Relaxed structures: In5As2Sb3

Films of In5As2Sb3 with (11-20) faces were cut to different thicknesses. Each has the bulk's composition, and bare surfaces. Indices refer to the conventional cell of the ordered crystal (R-3m). On the cubic axes of the simpler crystal in which As and Sb aren't told apart, (11-20) is of the type {110}. The in-plane lattice was held at the bulk's, and all atoms relaxed.

The (11-20) surface of In5As2Sb3 (R-3m), 4.1 Å film, relaxed in PBEsol:
20
Lattice="17.7167 0.0018 0 -0.9463 7.0263 0 0 0 15.0471" pbc="T T F"
Sb 7.349 2.057 5.729
Sb 9.422 4.971 5.729
As 13.479 1.028 6.095
Sb -0.473 3.513 6.115
As 3.292 6 6.095
In 8.858 0.001 7.014
In 5.108 1.226 7.102
In 11.663 5.802 7.102
In 15.751 1.322 7.296
In 1.019 5.706 7.296
In 1.492 2.193 7.751
In 15.278 4.835 7.751
In 12.136 2.289 7.945
In 4.635 4.74 7.945
In 8.385 3.514 8.033
Sb 0 0 8.933
As 3.765 2.487 8.952
As 13.005 4.541 8.952
Sb 9.895 1.458 9.318
Sb 6.875 5.57 9.318

The (11-20) surface of In5As2Sb3 (R-3m), 6.1 Å film, relaxed in PBEsol:
30
Lattice="17.7167 0.0018 0 -0.9463 7.0263 0 0 0 17.0942" pbc="T T F"
In 8.858 0.001 5.767
Sb 7.211 2.656 6.012
Sb 9.56 4.372 6.012
As 13.763 0.563 6.413
As 3.008 6.465 6.413
In 11.735 2.436 6.684
In 5.035 4.592 6.684
In 2.007 1.537 6.757
In 14.763 5.491 6.757
Sb -0.473 3.513 7.145
Sb 0 0 8.547
In 5.08 0.696 8.547
Sb 10.108 0.742 8.547
In 14.979 1.748 8.547
As 3.663 3.018 8.547
In 8.385 3.514 8.547
As 13.107 4.011 8.547
In 1.791 5.28 8.547
Sb 6.662 6.286 8.547
In 11.69 6.332 8.547
Sb -0.473 3.513 9.95
In 2.007 1.537 10.337
In 14.763 5.491 10.337
In 11.735 2.436 10.41
In 5.035 4.592 10.41
As 13.763 0.563 10.681
As 3.008 6.465 10.681
Sb 7.211 2.656 11.082
Sb 9.56 4.372 11.082
In 8.858 0.001 11.327

The (11-20) surface of In5As2Sb3 (R-3m), 8.2 Å film, relaxed in PBEsol:
40
Lattice="17.7167 0.0018 0 -0.9463 7.0263 0 0 0 19.1413" pbc="T T F"
Sb 6.766 1.611 5.688
Sb 10.004 5.418 5.688
As 14.195 0.277 6.381
In 11.877 2.371 6.446
In 4.893 4.658 6.446
As 2.576 6.751 6.381
In 8.858 0.001 6.812
Sb -0.473 3.513 6.995
In 8.385 3.514 7.055
In 1.85 1.622 7.335
In 14.92 5.406 7.335
In 5.234 1.064 8.054
In 11.536 5.964 8.054
In 15.018 1.727 8.426
In 1.752 5.302 8.426
As 3.644 3.267 8.691
As 13.126 3.761 8.691
Sb 9.912 1.824 8.939
Sb 6.858 5.204 8.939
Sb 0 0 9.263
Sb -0.473 3.513 9.878
Sb 7.331 1.691 10.203
Sb 9.439 5.337 10.203
As 13.599 0.248 10.45
As 3.171 6.78 10.45
In 2.225 1.788 10.716
In 14.545 5.24 10.716
In 12.01 2.451 11.087
In 4.761 4.578 11.087
In 15.393 1.893 11.806
In 1.377 5.135 11.806
Sb 0 0 12.147
In 8.858 0.001 12.086
In 8.385 3.514 12.329
In 5.366 1.144 12.696
In 11.404 5.884 12.696
As 3.049 3.238 12.76
As 13.722 3.79 12.76
Sb 10.478 1.904 13.454
Sb 6.293 5.124 13.454
